Crystal record: MnFePtPd (Imm2)

MnFePtPd was derived from MnFePtNi (I-4m2; itself made from NiFe by substitution) by replacing Ni by Pd.

How was it computed?
We optimised the atoms and lattice with plane-wave PBEsol in our DFT code, keeping the symmetry. For comparison we relaxed it with the hybrid HSE06 (our DFT code) and the machine-learned potential MACE-MPA-0.

Computing times, on virtual CPUs of a shared AMD EPYC server
Method | k-points | One run
PBEsol (our DFT code) | 11×11×5 | 3.4 min on 1 CPU
MS-PBEl (VASP) | 11×11×5 | not given
r2SCAN (our DFT code) | 11×11×5 | 92 s on 2 CPUs
HSE06 (our DFT code) | 9×9×4 | 1.9 min on 12 CPUs
MACE-MPA-0 | n/a | under 1 s on 1 CPU
PBEsol+DMFT (w2dynamics) | 14×14×14 | not given
One run is the wall time to compute the 8-atom cell from scratch, at fixed geometry with those k-points, plus any analysis of its bands, orbitals and charges, which differs between methods. DMFT's k-points and times are for primitive cells, which can have fewer atoms, and one run covers its bands and all the iterations of its loop.

The formation energy's elemental references include antiferromagnetic fcc Mn. HSE06 tends to make a metal's bands too wide and its moments too large, so a GGA is often nearer to measurement. The density of states is a broadened average over interpolated bands, and can be 20% or more from the value at the Fermi level itself. Bulk MnFePtPd was computed with one antiparallel order, which can lower its symmetry. At its relaxed geometry under PBEsol, the parallel order ends about 70 meV per magnetic atom higher, and no other order was tried.

Where are the atoms?
{"space_group": "Imm2 (No. 44)", "abc_angstrom": [3.731, 3.747, 7.752], "angles": [90, 90, 90], "sites": [["Mn", "2b", 0.5, 0, 0.2537], ["Fe", "2a", 0, 0, 0.4963], ["Pd", "2b", 0, 0.5, 0.2502], ["Pt", "2a", 0, 0, 0.9998]]}

What is known of its stability?
At 0 K, PBEsol finds no imaginary vibration at the zone centre.

What does the calculation predict?
Property | PBEsol | HSE06 | MACE-MPA-0
Formation energy (eV/atom) | −0.097 | −0.494 | −0.188
Volume per atom (Å³) | 13.55 | 15.03 | 14.46
Bulk modulus (GPa) | 177 | n/a | 159
Density of states within 0.4 eV of E_F (states/eV per atom) | 1.17 | 0.43 | n/a
Shear modulus (GPa) | 71 | n/a | 71

It has no band gap in PBEsol. It has none in HSE06 either. r2SCAN in our DFT code disagrees on the shear modulus, giving 53 GPa. Dynamical mean-field theory (PBEsol+DMFT in w2dynamics; U = 6.6 eV and J = 0.82 eV on Fe d; U = 6 eV and J = 0.76 eV on Mn d; U = 5.1 eV and J = 0.7 eV on Pd d) describes the paramagnet at 600 K. Such results depend on U and J. The paramagnet is a bad metal, in which d electrons of Mn scatter too strongly to form quasiparticles, so it has no mass enhancement. It has unscreened d moments of up to 3.7 μB.